Relaxed structures: VMo3Te8

In VMo3Te8, one Te atom in 16 (site 4 of 8) was replaced by P or Br. All runs used one cell of 24 atoms, in which the atoms and the lattice relaxed.

VMo3Te8 (Pm), relaxed in rVV10:
{"group": "Pm", "cell": {"a": 6.453, "b": 3.562, "c": 13.668, "beta": 93.12}, "sites": [["Mo", "1a", 0.6863, 0, 0.509], ["Mo", "1b", 0.3271, 0.5, 0.4927], ["Mo", "1b", 0.8148, 0.5, 0.0058], ["Te", "1a", 0.0927, 0, 0.6057], ["Te", "1a", 0.4134, 0, 0.3476], ["Te", "1a", 0.55, 0, 0.8964], ["Te", "1a", 0.9333, 0, 0.1495], ["Te", "1b", 0.064, 0.5, 0.851], ["Te", "1b", 0.4268, 0.5, 0.0997], ["Te", "1b", 0.5997, 0.5, 0.654], ["Te", "1b", 0.9205, 0.5, 0.3958], ["V", "1a", 0.1714, 0, 0.9928]]}

P substituting for Te (site 4 of 8) in VMo3Te8 (Pm), 1 in 16, relaxed in r2SCAN+D3(BJ):
24
Lattice="0 -6.9709 0 6.3543 -3.4854 0.3807 0.2661 3.4854 13.2999" pbc="T T T"
Mo 1.131 -6.045 0.223
Mo 1.131 -2.668 0.223
V 5.174 -7.842 0.315
Te 3.564 -6.087 1.619
Te 3.564 -2.627 1.619
P 0.382 -4.357 1.693
Te 0.371 -0.871 2.067
Te 3.952 -7.842 4.8
Te 3.911 -4.357 4.82
Te 0.69 -2.633 5.228
Te 0.69 0.891 5.228
Mo 4.475 -6.106 6.789
Mo 4.475 -2.608 6.789
Mo 2.167 -0.871 6.839
Mo 2.169 -4.357 6.867
Te 5.947 -7.842 8.397
Te 5.955 -4.357 8.376
Te 2.716 -2.608 8.833
Te 2.716 0.865 8.833
Te 6.169 -6.093 11.733
Te 6.169 -2.62 11.733
Te 3.078 -4.357 12.144
Te 3.106 -0.871 12.12
V 5.478 -0.871 13.58

P substituting for Te (site 4 of 8) in VMo3Te8 (Pm), 1 in 16, relaxed in rVV10:
24
Lattice="0 -7.0807 0 6.4521 -3.5404 0.3738 0.2421 3.5404 13.529" pbc="T T T"
Mo 1.141 -6.128 0.225
Mo 1.141 -2.723 0.225
V 5.262 -7.966 0.306
Te 3.622 -6.181 1.645
Te 3.622 -2.67 1.645
P 0.389 -4.425 1.733
Te 0.384 -0.885 2.102
Te 3.997 -7.966 4.872
Te 3.957 -4.425 4.892
Te 0.688 -2.674 5.311
Te 0.688 0.904 5.311
Mo 4.525 -6.202 6.897
Mo 4.525 -2.649 6.897
Mo 2.194 -4.425 6.982
Mo 2.192 -0.885 6.956
Te 6.025 -7.966 8.536
Te 6.033 -4.425 8.516
Te 2.746 -2.65 8.987
Te 2.746 0.88 8.987
Te 6.233 -6.19 11.914
Te 6.233 -2.661 11.914
Te 3.089 -4.425 12.343
Te 3.117 -0.885 12.309
V 5.539 -0.885 13.8

Br substituting for Te (site 4 of 8) in VMo3Te8 (Pm), 1 in 16, relaxed in r2SCAN+D3(BJ):
24
Lattice="0 -6.9985 0 6.304 -3.4992 0.3209 0.1231 3.4992 13.6069" pbc="T T T"
Mo 1.165 -6.142 0.158
Mo 1.165 -2.606 0.158
Te 3.626 -6.12 1.566
Te 3.626 -2.628 1.566
Br 0.419 -4.374 1.869
Te 0.428 -0.875 2.059
Te 3.753 -4.374 4.948
Te 3.768 -0.875 4.942
Te 0.555 -2.634 5.407
Te 0.555 0.884 5.407
Mo 4.308 -6.125 6.922
Mo 4.308 -2.623 6.922
Mo 2.037 -4.374 7.03
Mo 2.03 -0.875 7.011
Te 5.784 -7.873 8.528
Te 5.786 -4.374 8.521
Te 2.588 -2.619 8.998
Te 2.588 0.87 8.998
Te 6.023 -6.126 11.915
Te 6.023 -2.622 11.915
Te 2.934 -4.374 12.354
Te 2.959 -0.875 12.373
V 5.359 -4.374 13.777
V 5.34 -0.875 13.79

Br substituting for Te (site 4 of 8) in VMo3Te8 (Pm), 1 in 16, relaxed in rVV10:
24
Lattice="0 -7.1155 0 6.4006 -3.5578 0.3034 0.078 3.5578 13.7913" pbc="T T T"
Mo 1.193 -6.26 0.165
Mo 1.193 -2.634 0.165
Te 3.702 -6.225 1.592
Te 3.702 -2.67 1.592
Br 0.444 -4.447 1.904
Te 0.449 -0.889 2.112
Te 3.77 -4.447 4.985
Te 3.787 -0.889 4.979
Te 0.527 -2.679 5.463
Te 0.527 0.9 5.463
Mo 4.334 -6.228 6.994
Mo 4.334 -2.666 6.994
Mo 2.039 -4.447 7.116
Mo 2.031 -0.889 7.095
Te 5.84 -8.005 8.629
Te 5.842 -4.447 8.622
Te 2.598 -2.662 9.117
Te 2.598 0.884 9.117
Te 6.073 -6.229 12.05
Te 6.073 -2.665 12.05
Te 2.934 -4.447 12.499
Te 2.955 -0.889 12.526
V 5.41 -4.447 13.948
V 5.389 -0.889 13.963
